Relaxed structures: SrAg4As2

Films of SrAg4As2 with (10-11) faces were cut to different thicknesses. Each has the bulk's composition, and bare surfaces. Indices refer to the conventional cell of the ordered crystal (R-3m). The in-plane lattice was held at the bulk's, and all atoms relaxed.

The (10-11) surface of SrAg4As2 (R-3m), 3.9 Å film, relaxed in PBE (GPAW):
7
Lattice="8.564 0.0006 0 -1.2431 4.4432 0 0 0 16.3914" pbc="T T F"
Ag 4.483 3.65 6.484
As 1.428 0.4 7.43
Ag 1.975 2.948 7.971
Sr 7.321 2.048 8.196
Ag 4.102 1.148 8.42
As 4.649 3.696 8.962
Ag 1.595 0.446 9.907

The (10-11) surface of SrAg4As2 (R-3m), 7.9 Å film, relaxed in PBE (GPAW):
14
Lattice="8.564 0.0006 0 -1.2431 4.4432 0 0 0 20.3356" pbc="T T F"
Ag 4.466 3.645 6.457
As 1.483 0.415 7.428
Ag 3.973 1.111 7.574
Sr 7.4 2.07 8.192
Ag 1.982 2.95 8.507
As 4.685 3.706 9.007
Ag 1.469 0.411 10.014
Ag 4.609 1.289 10.322
As 0.149 2.437 11.329
Ag 2.852 3.194 11.829
Sr 5.998 4.074 12.144
Ag 2.105 0.589 12.761
As 4.594 1.285 12.908
Ag 0.368 2.498 13.879

The (10-11) surface of SrAg4As2 (R-3m), 11.8 Å film, relaxed in PBE (GPAW):
21
Lattice="8.564 0.0006 0 -1.2431 4.4432 0 0 0 24.2797" pbc="T T F"
Ag 4.586 3.679 6.53
As 1.59 0.445 7.396
Ag 4.075 1.14 7.572
Sr 7.538 2.109 8.235
Ag 2.087 2.979 8.429
As 4.818 3.743 9.107
Ag 1.588 0.444 10.028
Ag 4.771 1.335 10.33
As 0.168 2.442 11.326
Ag 2.726 3.158 11.39
Sr 6.077 4.096 12.14
Ag 2.108 0.59 12.89
As 4.666 1.306 12.954
Ag 0.063 2.413 13.95
Ag 3.246 3.304 14.252
As 0.016 0.004 15.173
Ag 2.747 0.769 15.85
Sr 5.86 1.64 16.044
Ag 0.759 2.608 16.708
As 3.244 3.303 16.884
Ag 0.248 0.069 17.749
